Mg5Rh6Cu (Immm)

The starting structure is a calculated one from the Alexandria database (agm006132999).

Method
r2SCAN: meta-GGA DFT (our DFT code), gave the structure
HSE06: hybrid DFT (our DFT code), at the r2SCAN geometry
PBEsol: plane-wave DFT (our DFT code), relaxed for itself

Computing times, on virtual CPUs of a shared AMD EPYC server
Method | k-points | One run
r2SCAN (our DFT code) | 8×8×8 | 2.7 min on 1 CPU
r2SCAN (VASP) | 8×8×8 | not given
PBEsol (our DFT code) | 8×8×8 | 99 s on 1 CPU
r2SCAN+SOC (our DFT code) | 8×8×8 | 72 s on 6 CPUs
HSE06 (our DFT code) | 8×8×8 | 65 s on 16 CPUs
HSE12 (our DFT code) | 8×8×8 | 84 s on 16 CPUs
One run is the wall time to compute the 12-atom cell from scratch, at fixed geometry with those k-points, plus any analysis of its bands, orbitals and charges, which differs between methods.

HSE06 tends to make a metal's bands too wide and its moments too large, so a GGA is often nearer to measurement. The density of states is a broadened average over interpolated bands, and can be 20% or more from the value at the Fermi level itself.

Structure
The crystal is orthorhombic (Immm). Its primitive cell in extended XYZ format, in Å:
12
Lattice="-4.3368 0 0 0 6.1153 0 2.1684 -3.0576 -6.5" pbc="T T T"
Mg 0 0 0
Mg -2.168 3.058 -2.205
Mg 0 0 -4.295
Mg 0 3.058 -4.351
Mg -2.168 0 -2.149
Cu 0 3.058 0
Rh -2.168 4.504 0
Rh -2.168 1.611 0
Rh -2.168 -1.494 -4.381
Rh 0 4.551 -2.119
Rh -2.168 1.494 -4.381
Rh 0 1.564 -2.119

Properties
Property | Method and value
Formation energy (eV/atom) | r2SCAN gives −0.358, PBEsol gives −0.283
Volume per atom (Å³) | r2SCAN gives 14.37, PBEsol gives 14.24
Bulk modulus (GPa) | PBEsol gives 138
Density of states within 0.4 eV of E_F (states/eV per atom) | r2SCAN gives 0.79, HSE06 gives 0.46, PBEsol gives 0.90
Shear modulus (GPa) | PBEsol gives 65
Debye temperature from elasticity (K) | PBEsol gives 396

It has no band gap in r2SCAN, and the states at the Fermi level are mainly Rh d. It has none in HSE06 or HSE12 either.

Stability
At 0 K, PBEsol finds no imaginary vibration at the zone centre.